Crystal record: ScNi4Ge2 (P42/mnm)

The starting structure is that of ScFe4Si2 (P42/mnm), with Fe replaced by Ni, and Si replaced by Ge.

Method
VASP relaxed the atoms and the lattice in PBE, with PBE PAW potentials (Sc_sv, Ni_pv, Ge_d), a 520 eV cutoff, Gaussian smearing of 0.1 eV and 4×4×7 k-points along the computed cell's own vectors. The spins are collinear and spin–orbit coupling is left out, so no moment has an orbital part. An atom's moment is the part within a sphere round it, so the atoms' moments needn't add up to the cell's.

Computing times, on virtual CPUs of a shared server
Method | k-points | Work | Runs | Total CPU time
PBE (VASP) | 4×4×7 | 1 cell of 14 atoms, relaxed | 5 | 7.7 h
A total includes any relaxation, mostly from another method's geometry, and further runs for band edges, spin states, other properties or references, whose cells and meshes can differ.

The PBE formation energy is against the pure elements, each relaxed by the same method, and has no fitted corrections. In a test on known compounds, such values lay typically 0.05 eV per atom from measured enthalpies, and over 0.18 in one case of ten. It doesn't show whether the crystal is stable against other compounds.

Structure
The crystal is tetragonal (P42/mnm). Its 14-atom cell in fractional coordinates:
a, b, c = 7.087, 7.087, 3.766 Å; α, β, γ = 90°, 90°, 90°
Sc 0.5 0.5 0
Sc 0 0 0.5
Ni 0.5903 0.1541 0.5
Ni 0.4097 0.8459 0.5
Ni 0.0903 0.3459 0
Ni 0.9097 0.6541 0
Ni 0.1541 0.5903 0.5
Ni 0.8459 0.4097 0.5
Ni 0.3459 0.0903 0
Ni 0.6541 0.9097 0
Ge 0.7171 0.7171 0.5
Ge 0.2829 0.2829 0.5
Ge 0.2171 0.7829 0
Ge 0.7829 0.2171 0

Spin moments in μB, in the same order of atoms:
PBE: 0.00 0.00 0.00 0.00 0.00 0.00 0.00 0.00 0.00 0.00 0.00 0.00 0.00 0.00

Results
Net spin moment of the 14-atom cell: PBE gives 0.00 μB
Formation energy: PBE gives −0.497 eV/atom
Volume: PBE gives 13.51 Å³ per atom

In PBE the state given has no atom with a moment of 0.1 μB or more, and no gap or one of under 0.1 eV. Its spins started with sizes of 1.5 μB on Ni. The crystal was first relaxed from a start with parallel spins, and two other patterns of signs were then tried at that geometry. Both ended with much the same moments as the first. An order that wasn't tried may lie lower. The relaxation kept the symmetry of the atoms and their starting spins. Any distortions of under 0.02 Å were then averaged out.